Relaxed structures: V6Cr7

In V6Cr7, one V atom in 24 (15-fold site) was replaced by Zr or Mo. All runs used one cell of 52 atoms, in which the atoms and the lattice relaxed.

V6Cr7 (R-3m), relaxed in r2SCAN:
{"group": "R-3m", "cell": {"a": 4.7, "c": 25.568}, "sites": [["Cr", "3a", 0, 0, 0], ["Cr", "18h", 0.0041, 0.502, 0.4092], ["V", "6c", 0, 0, 0.1679], ["V", "6c", 0, 0, 0.3516], ["V", "6c", 0, 0, 0.4551]]}

V6Cr7 (R-3m), relaxed in PBEsol:
{"group": "R-3m", "cell": {"a": 4.674, "c": 25.411}, "sites": [["Cr", "3a", 0, 0, 0], ["Cr", "18h", 0.0041, 0.5021, 0.4094], ["V", "6c", 0, 0, 0.1678], ["V", "6c", 0, 0, 0.3516], ["V", "6c", 0, 0, 0.4551]]}

V6Cr7 (R-3m), relaxed in r2SCAN+rVV10:
{"group": "R-3m", "cell": {"a": 4.689, "c": 25.508}, "sites": [["Cr", "3a", 0, 0, 0], ["Cr", "18h", 0.0041, 0.5021, 0.4092], ["V", "6c", 0, 0, 0.1679], ["V", "6c", 0, 0, 0.3516], ["V", "6c", 0, 0, 0.4551]]}

V6Cr7 (R-3m), relaxed in HSE06:
{"group": "R-3m", "cell": {"a": 4.678, "c": 25.267}, "sites": [["Cr", "3a", 0, 0, 0], ["Cr", "18h", 0.0037, 0.5018, 0.4091], ["V", "6c", 0, 0, 0.1687], ["V", "6c", 0, 0, 0.3516], ["V", "6c", 0, 0, 0.4551]]}

V6Cr7 (R-3m), relaxed in HISS:
{"group": "R-3m", "cell": {"a": 4.656, "c": 25.134}, "sites": [["Cr", "3a", 0, 0, 0], ["Cr", "18h", 0.0032, 0.5016, 0.4088], ["V", "6c", 0, 0, 0.1686], ["V", "6c", 0, 0, 0.3521], ["V", "6c", 0, 0, 0.4564]]}

Zr substituting for V (15-fold site) in V6Cr7 (R-3m), 1 in 24, relaxed in r2SCAN:
{"group": "R3m", "cell": {"a": 9.408, "c": 25.847}, "sites": [["Cr", "3a", 0, 0, 0.9987], ["Cr", "9b", 0.0008, 0.5004, 0.0003], ["Cr", "9b", 0.0834, 0.1668, 0.26], ["Cr", "9b", 0.0859, 0.1718, 0.0727], ["Cr", "9b", 0.1646, 0.0823, 0.7423], ["Cr", "9b", 0.1699, 0.085, 0.9246], ["Cr", "18c", 0.0019, 0.2502, 0.5908], ["Cr", "18c", 0.0838, 0.4161, 0.076], ["V", "3a", 0, 0, 0.3531], ["V", "3a", 0, 0, 0.4554], ["V", "3a", 0, 0, 0.5449], ["V", "3a", 0, 0, 0.6484], ["V", "3a", 0, 0, 0.8324], ["V", "9b", 0.0002, 0.5001, 0.6489], ["V", "9b", 0.0026, 0.5013, 0.3509], ["V", "9b", 0.0039, 0.5019, 0.4541], ["V", "9b", 0.0067, 0.5033, 0.5456], ["V", "9b", 0.167, 0.334, 0.5014], ["V", "9b", 0.1732, 0.3465, 0.1654], ["Zr", "3a", 0, 0, 0.167]]}

Zr substituting for V (15-fold site) in V6Cr7 (R-3m), 1 in 24, relaxed in PBEsol:
{"group": "R3m", "cell": {"a": 9.36, "c": 25.652}, "sites": [["Cr", "3a", 0, 0, 0.0012], ["Cr", "9b", 0.0823, 0.1646, 0.2575], ["Cr", "9b", 0.0849, 0.1697, 0.0757], ["Cr", "9b", 0.1667, 0.0834, 0.7401], ["Cr", "9b", 0.167, 0.334, 0.333], ["Cr", "9b", 0.1715, 0.0857, 0.927], ["Cr", "18c", 0.0012, 0.2506, 0.5905], ["Cr", "18c", 0.0851, 0.4164, 0.076], ["V", "3a", 0, 0, 0.1677], ["V", "3a", 0, 0, 0.3516], ["V", "3a", 0, 0, 0.4551], ["V", "3a", 0, 0, 0.5446], ["V", "3a", 0, 0, 0.6471], ["V", "9b", 0.0011, 0.5005, 0.832], ["V", "9b", 0.0127, 0.5064, 0.1679], ["V", "9b", 0.1668, 0.3337, 0.6845], ["V", "9b", 0.1678, 0.3357, 0.9824], ["V", "9b", 0.1686, 0.3372, 0.8791], ["V", "9b", 0.1698, 0.3395, 0.7878], ["Zr", "3a", 0, 0, 0.8329]]}

Zr substituting for V (15-fold site) in V6Cr7 (R-3m), 1 in 24, relaxed in r2SCAN+rVV10:
{"group": "R3m", "cell": {"a": 9.386, "c": 25.785}, "sites": [["Cr", "3a", 0, 0, 0.9987], ["Cr", "9b", 0.0007, 0.5004, 0.0004], ["Cr", "9b", 0.0834, 0.1668, 0.26], ["Cr", "9b", 0.0859, 0.1718, 0.0727], ["Cr", "9b", 0.1646, 0.0823, 0.7424], ["Cr", "9b", 0.1699, 0.085, 0.9246], ["Cr", "18c", 0.002, 0.2502, 0.5908], ["Cr", "18c", 0.0838, 0.4161, 0.076], ["V", "3a", 0, 0, 0.353], ["V", "3a", 0, 0, 0.4555], ["V", "3a", 0, 0, 0.5449], ["V", "3a", 0, 0, 0.6484], ["V", "3a", 0, 0, 0.8324], ["V", "9b", 0.0001, 0.5001, 0.6489], ["V", "9b", 0.0026, 0.5013, 0.3509], ["V", "9b", 0.0038, 0.5019, 0.4541], ["V", "9b", 0.0065, 0.5033, 0.5456], ["V", "9b", 0.1671, 0.3341, 0.5013], ["V", "9b", 0.1731, 0.3462, 0.1655], ["Zr", "3a", 0, 0, 0.167]]}

Zr substituting for V (15-fold site) in V6Cr7 (R-3m), 1 in 24, relaxed in HSE06:
{"group": "R3m", "cell": {"a": 9.366, "c": 25.542}, "sites": [["Cr", "3a", 0, 0, 0.0019], ["Cr", "9b", 0.0823, 0.1645, 0.2578], ["Cr", "9b", 0.0852, 0.1703, 0.0749], ["Cr", "9b", 0.1668, 0.0834, 0.7396], ["Cr", "9b", 0.1675, 0.3349, 0.3328], ["Cr", "9b", 0.1726, 0.0863, 0.9282], ["Cr", "18c", 0.0004, 0.2507, 0.5904], ["Cr", "18c", 0.0847, 0.4168, 0.0759], ["V", "3a", 0, 0, 0.1683], ["V", "3a", 0, 0, 0.3523], ["V", "3a", 0, 0, 0.4557], ["V", "3a", 0, 0, 0.5438], ["V", "3a", 0, 0, 0.6453], ["V", "9b", 0.0004, 0.5002, 0.3509], ["V", "9b", 0.0007, 0.5003, 0.8309], ["V", "9b", 0.0142, 0.5071, 0.1689], ["V", "9b", 0.1681, 0.3361, 0.8794], ["V", "9b", 0.1687, 0.3373, 0.9825], ["V", "9b", 0.1705, 0.341, 0.7879], ["Zr", "3a", 0, 0, 0.8333]]}

Zr substituting for V (15-fold site) in V6Cr7 (R-3m), 1 in 24, relaxed in HISS:
{"group": "R3m", "cell": {"a": 9.338, "c": 25.372}, "sites": [["Cr", "3a", 0, 0, 0.0011], ["Cr", "9b", 0.0029, 0.5015, 0.0015], ["Cr", "9b", 0.0831, 0.1661, 0.2588], ["Cr", "9b", 0.0933, 0.1866, 0.066], ["Cr", "9b", 0.1626, 0.0813, 0.7424], ["Cr", "9b", 0.1676, 0.0838, 0.9257], ["Cr", "18c", 0.002, 0.2528, 0.5918], ["Cr", "18c", 0.0036, 0.2498, 0.4109], ["V", "3a", 0, 0, 0.3547], ["V", "3a", 0, 0, 0.4616], ["V", "3a", 0, 0, 0.5468], ["V", "3a", 0, 0, 0.6476], ["V", "3a", 0, 0, 0.8333], ["V", "9b", 0.0051, 0.5025, 0.3517], ["V", "9b", 0.008, 0.504, 0.5421], ["V", "9b", 0.167, 0.3339, 0.5036], ["V", "9b", 0.1672, 0.3344, 0.7845], ["V", "9b", 0.1676, 0.3351, 0.9832], ["V", "9b", 0.1757, 0.3515, 0.1665], ["Zr", "3a", 0, 0, 0.1606]]}

Mo substituting for V (15-fold site) in V6Cr7 (R-3m), 1 in 24, relaxed in r2SCAN:
{"group": "R3m", "cell": {"a": 9.395, "c": 25.665}, "sites": [["Cr", "3a", 0, 0, 0.9995], ["Cr", "9b", 0.0824, 0.1647, 0.2583], ["Cr", "9b", 0.0847, 0.1693, 0.0751], ["Cr", "9b", 0.1647, 0.0823, 0.7424], ["Cr", "9b", 0.1669, 0.3337, 0.3335], ["Cr", "9b", 0.169, 0.0845, 0.9241], ["Cr", "18c", 0.0018, 0.2509, 0.5908], ["Cr", "18c", 0.0842, 0.4154, 0.0759], ["Mo", "3a", 0, 0, 0.1674], ["V", "3a", 0, 0, 0.352], ["V", "3a", 0, 0, 0.4552], ["V", "3a", 0, 0, 0.5451], ["V", "3a", 0, 0, 0.6484], ["V", "3a", 0, 0, 0.832], ["V", "9b", 0.0002, 0.5001, 0.1679], ["V", "9b", 0.0005, 0.5002, 0.6484], ["V", "9b", 0.0006, 0.5003, 0.3515], ["V", "9b", 0.0018, 0.5009, 0.4549], ["V", "9b", 0.0018, 0.5009, 0.545], ["V", "9b", 0.1671, 0.3342, 0.1655]]}

Mo substituting for V (15-fold site) in V6Cr7 (R-3m), 1 in 24, relaxed in PBEsol:
{"group": "R3m", "cell": {"a": 9.345, "c": 25.497}, "sites": [["Cr", "3a", 0, 0, 0.9995], ["Cr", "9b", 0.0824, 0.1648, 0.2581], ["Cr", "9b", 0.0847, 0.1694, 0.0753], ["Cr", "9b", 0.1647, 0.0823, 0.7426], ["Cr", "9b", 0.1669, 0.3337, 0.3335], ["Cr", "9b", 0.169, 0.0845, 0.9239], ["Cr", "18c", 0.0019, 0.2509, 0.5906], ["Cr", "18c", 0.0843, 0.4155, 0.0761], ["Mo", "3a", 0, 0, 0.1673], ["V", "3a", 0, 0, 0.3519], ["V", "3a", 0, 0, 0.4553], ["V", "3a", 0, 0, 0.545], ["V", "3a", 0, 0, 0.6484], ["V", "3a", 0, 0, 0.8321], ["V", "9b", 0.0002, 0.5001, 0.1678], ["V", "9b", 0.0003, 0.5002, 0.6484], ["V", "9b", 0.0005, 0.5002, 0.3515], ["V", "9b", 0.0014, 0.5007, 0.455], ["V", "9b", 0.0016, 0.5008, 0.5449], ["V", "9b", 0.1672, 0.3344, 0.1656]]}

Mo substituting for V (15-fold site) in V6Cr7 (R-3m), 1 in 24, relaxed in r2SCAN+rVV10:
{"group": "R3m", "cell": {"a": 9.374, "c": 25.602}, "sites": [["Cr", "3a", 0, 0, 0.9995], ["Cr", "9b", 0.0824, 0.1647, 0.2583], ["Cr", "9b", 0.0847, 0.1693, 0.0752], ["Cr", "9b", 0.1647, 0.0823, 0.7424], ["Cr", "9b", 0.1669, 0.3337, 0.3335], ["Cr", "9b", 0.169, 0.0845, 0.9241], ["Cr", "18c", 0.0018, 0.2509, 0.5908], ["Cr", "18c", 0.0842, 0.4154, 0.076], ["Mo", "3a", 0, 0, 0.1674], ["V", "3a", 0, 0, 0.352], ["V", "3a", 0, 0, 0.4552], ["V", "3a", 0, 0, 0.545], ["V", "3a", 0, 0, 0.6484], ["V", "3a", 0, 0, 0.832], ["V", "9b", 0.0001, 0.5001, 0.1679], ["V", "9b", 0.0005, 0.5002, 0.6484], ["V", "9b", 0.0006, 0.5003, 0.3515], ["V", "9b", 0.0018, 0.5009, 0.455], ["V", "9b", 0.0018, 0.5009, 0.545], ["V", "9b", 0.1672, 0.3343, 0.1656]]}

Mo substituting for V (15-fold site) in V6Cr7 (R-3m), 1 in 24, relaxed in HSE06:
{"group": "R3m", "cell": {"a": 9.347, "c": 25.394}, "sites": [["Cr", "3a", 0, 0, 0.0015], ["Cr", "9b", 0.0009, 0.5004, 0.9995], ["Cr", "9b", 0.0826, 0.1652, 0.2579], ["Cr", "9b", 0.0847, 0.1694, 0.076], ["Cr", "9b", 0.1638, 0.0819, 0.7411], ["Cr", "9b", 0.168, 0.084, 0.9252], ["Cr", "18c", 0.0027, 0.2516, 0.5908], ["Cr", "18c", 0.0838, 0.4163, 0.0757], ["Mo", "3a", 0, 0, 0.8325], ["V", "3a", 0, 0, 0.1692], ["V", "3a", 0, 0, 0.3521], ["V", "3a", 0, 0, 0.4552], ["V", "3a", 0, 0, 0.5443], ["V", "3a", 0, 0, 0.6477], ["V", "9b", 0.167, 0.3341, 0.1647], ["V", "9b", 0.1671, 0.3342, 0.5015], ["V", "9b", 0.1672, 0.3344, 0.9818], ["V", "9b", 0.1674, 0.3348, 0.685], ["V", "9b", 0.1679, 0.3359, 0.7886], ["V", "9b", 0.168, 0.3361, 0.8781]]}

Mo substituting for V (15-fold site) in V6Cr7 (R-3m), 1 in 24, relaxed in HISS:
{"group": "R3m", "cell": {"a": 9.305, "c": 25.268}, "sites": [["Cr", "3a", 0, 0, 0.0013], ["Cr", "9b", 0.0012, 0.5006, 0.9996], ["Cr", "9b", 0.0831, 0.1661, 0.2586], ["Cr", "9b", 0.0843, 0.1686, 0.0758], ["Cr", "9b", 0.1654, 0.0827, 0.7406], ["Cr", "9b", 0.1685, 0.0843, 0.9252], ["Cr", "18c", 0.0027, 0.2513, 0.591], ["Cr", "18c", 0.0838, 0.4155, 0.0756], ["Mo", "3a", 0, 0, 0.8321], ["V", "3a", 0, 0, 0.1699], ["V", "3a", 0, 0, 0.3534], ["V", "3a", 0, 0, 0.4563], ["V", "3a", 0, 0, 0.5425], ["V", "3a", 0, 0, 0.6468], ["V", "9b", 0.0009, 0.5005, 0.1678], ["V", "9b", 0.1671, 0.3343, 0.6849], ["V", "9b", 0.1672, 0.3344, 0.1649], ["V", "9b", 0.1672, 0.3345, 0.9817], ["V", "9b", 0.1678, 0.3355, 0.7896], ["V", "9b", 0.168, 0.336, 0.8774]]}
